Crystal record: Ti9Nb (P-6m2)

The starting structure is that of Ti (P6_3/mmc), with 1/10 of the Ti replaced by Nb in one ordered arrangement.

The geometry is from r2SCAN (VASP, 450 eV cutoff) under symmetry constraints. Values from PBEsol (VASP) and the machine-learned potential PET-MAD-S 1.6 follow a separate relaxation.

Computing times, on virtual CPUs of a shared Intel Xeon server
Method | k-points | One run
r2SCAN (VASP) | 13×13×2 | not given
r2SCAN (GPAW) | 13×13×2 | 4.2 min on 8 CPUs
PBEsol (VASP) | 13×13×2 | not given
SCAN (VASP) | 13×13×2 | not given
PET-MAD-S 1.6 | n/a | under 1 s on 1 CPU
One run is the wall time to compute the 10-atom cell from scratch, at fixed geometry with those k-points, plus any analysis of its bands, orbitals and charges, which differs between methods.

A machine-learned potential finds that this structure, once disturbed, distorts and gains at least 7 meV per atom. The density of states is a broadened average over interpolated bands, and can be 20% or more from the value at the Fermi level itself. The k-mesh alone can make changes of about 3% in the density of states, so its trend here is hardly resolved.

The crystal is hexagonal, P-6m2 (No. 187), with a = 2.928 Å, c = 23.453 Å. Its sites are Ti 2h (1/3, 2/3, 0.1041), 2i (2/3, 1/3, 0.2021), 2h (1/3, 2/3, 0.3022), 2i (2/3, 1/3, 0.4008), 1d (1/3, 2/3, 1/2); Nb 1e (2/3, 1/3, 0).

At 0 K, PET-MAD-S 1.6 finds it unstable, with imaginary vibration at the zone centre (down to 49i cm⁻¹). In r2SCAN it is unstable against its elements.

Property | r2SCAN | PBEsol | PET-MAD-S 1.6
Formation energy (eV/atom) | 0.033 | 0.033 | 0.032
Volume per atom (Å³) | 17.41 | 16.76 | 17.59
Density of states at E_F (states/eV per atom) | 1.08 | 1.24 | n/a

It has no band gap in r2SCAN, and the states at the Fermi level are mainly Ti d.